Relaxed structures: YFe2O4

One point defect at a time was put into YFe2O4: O vacancy (next to 1 Fe); Y vacancy; Fe interstitial. The perfect cell has 28 atoms. Its lattice was held, and the atoms relaxed.

YFe2O4 (C2/m), spin-polarized, relaxed in r2SCAN:
{"group": "C2/m", "cell": {"a": 5.974, "b": 3.504, "c": 8.534, "beta": 104.01}, "sites": [["Fe", "4i", 0.1936, 0, 0.6369], ["O", "4i", 0.1441, 0, 0.3842], ["O", "4i", 0.2094, 0.5, 0.1274], ["Y", "2a", 0, 0, 0]]}

YFe2O4 (C2/m), spin-polarized, relaxed in PBEsol:
{"group": "C2/m", "cell": {"a": 5.95, "b": 3.464, "c": 8.48, "beta": 105.21}, "sites": [["Fe", "4i", 0.1892, 0, 0.6355], ["O", "4i", 0.1458, 0, 0.3834], ["O", "4i", 0.2137, 0.5, 0.1281], ["Y", "2a", 0, 0, 0]]}

A neutral Y vacancy in YFe2O4 (C2/m), 28-atom cell, spin-polarized, relaxed in r2SCAN:
{"group": "C2/m", "cell": {"a": 11.948, "b": 7.007, "c": 9.155, "beta": 115.26}, "sites": [["Fe", "4i", 0.2153, 0, 0.6373], ["Fe", "4i", 0.2203, 0.5, 0.6477], ["Fe", "8j", 0.031, 0.2489, 0.3536], ["O", "4i", 0.1266, 0, 0.3861], ["O", "4i", 0.1325, 0.5, 0.3962], ["O", "4i", 0.2119, 0.5, 0.1361], ["O", "4i", 0.2284, 0, 0.1376], ["O", "8j", 0.0445, 0.2739, 0.8615], ["O", "8j", 0.1207, 0.2455, 0.6071], ["Y", "2b", 0, 0.5, 0], ["Y", "4e", 0.25, 0.25, 0]]}

A neutral Y vacancy in YFe2O4 (C2/m), 28-atom cell, spin-polarized, relaxed in PBEsol:
{"group": "C2/m", "cell": {"a": 11.899, "b": 6.929, "c": 8.99, "beta": 114.47}, "sites": [["Fe", "4i", 0.2158, 0, 0.636], ["Fe", "4i", 0.2192, 0.5, 0.6433], ["Fe", "8j", 0.0306, 0.2475, 0.3546], ["O", "4i", 0.1285, 0, 0.385], ["O", "4i", 0.1322, 0.5, 0.395], ["O", "4i", 0.2104, 0.5, 0.1357], ["O", "4i", 0.2293, 0, 0.1411], ["O", "8j", 0.0455, 0.2711, 0.8614], ["O", "8j", 0.1193, 0.2445, 0.6055], ["Y", "2b", 0, 0.5, 0], ["Y", "4e", 0.25, 0.25, 0]]}

A neutral Fe interstitial in YFe2O4 (C2/m), 28-atom cell, spin-polarized, relaxed in r2SCAN:
29
Lattice="-3.5036 5.9739 -0.0281 3.5036 5.9739 -0.0281 0 -3.9463 -8.2611" pbc="T T T"
Y 1.743 5.031 -7.923
O -1.761 2.961 -7.406
O 1.743 2.886 -7.289
O 0.213 0.152 -7.216
O -0.23 6.125 -7.244
Fe 1.743 1.145 -6.323
Fe -1.761 3.037 -5.469
O 1.743 5.23 -5.454
O -0.112 8.115 -5.159
Fe 0.023 0.127 -5.092
O 0.095 2.141 -5.131
O -1.761 4.96 -5.054
Fe -0.041 6.101 -5.12
Fe 1.743 3.359 -5.018
O -1.761 2.793 -3.37
O -0.001 -0.127 -3.076
Fe 1.743 4.801 -3.148
O -0.016 5.847 -3.104
Fe -0.048 1.903 -3.017
Fe -1.761 4.7 -3.021
Fe 0.031 7.877 -3.045
O 1.743 2.77 -2.948
O 1.743 4.938 -1.179
O -1.761 4.799 -1.085
O -0.173 2.076 -1.02
O 0.155 8.049 -1.048
Y -0.009 0.003 -0.321
Y 1.743 2.936 -0.303
Y -0.009 5.977 -0.349

A neutral Fe interstitial in YFe2O4 (C2/m), 28-atom cell, spin-polarized, relaxed in PBEsol (doubtful):
29
Lattice="-3.4643 5.949 -0.0885 3.4643 5.949 -0.0885 0 -3.8457 -8.1263" pbc="T T T"
Y 1.723 5.079 -7.849
O -1.741 3.088 -7.386
O 1.723 2.93 -7.185
O -0.204 6.162 -7.225
O 0.187 0.213 -7.137
Fe 1.723 1.161 -6.221
Fe -1.741 3.139 -5.478
O 1.723 5.212 -5.354
O -0.02 8.166 -5.201
O 0.003 2.217 -5.113
O -1.741 5.004 -5.079
Fe -0.036 6.172 -5.093
Fe 0.019 0.223 -5.005
Fe 1.723 3.316 -5.044
O -1.741 2.875 -3.32
Fe 1.723 4.842 -3.202
O -0.076 5.841 -3.093
Fe 0.048 7.851 -3.128
O 0.059 -0.108 -3.005
Fe -0.066 1.902 -3.039
O 1.723 2.817 -3
Fe -1.741 4.73 -2.992
O 1.723 4.933 -1.252
O 0.166 7.989 -1.15
O -0.184 2.04 -1.062
O -1.741 4.743 -1.074
Y 1.723 2.938 -0.381
Y -0.006 5.943 -0.38
Y -0.011 -0.006 -0.291
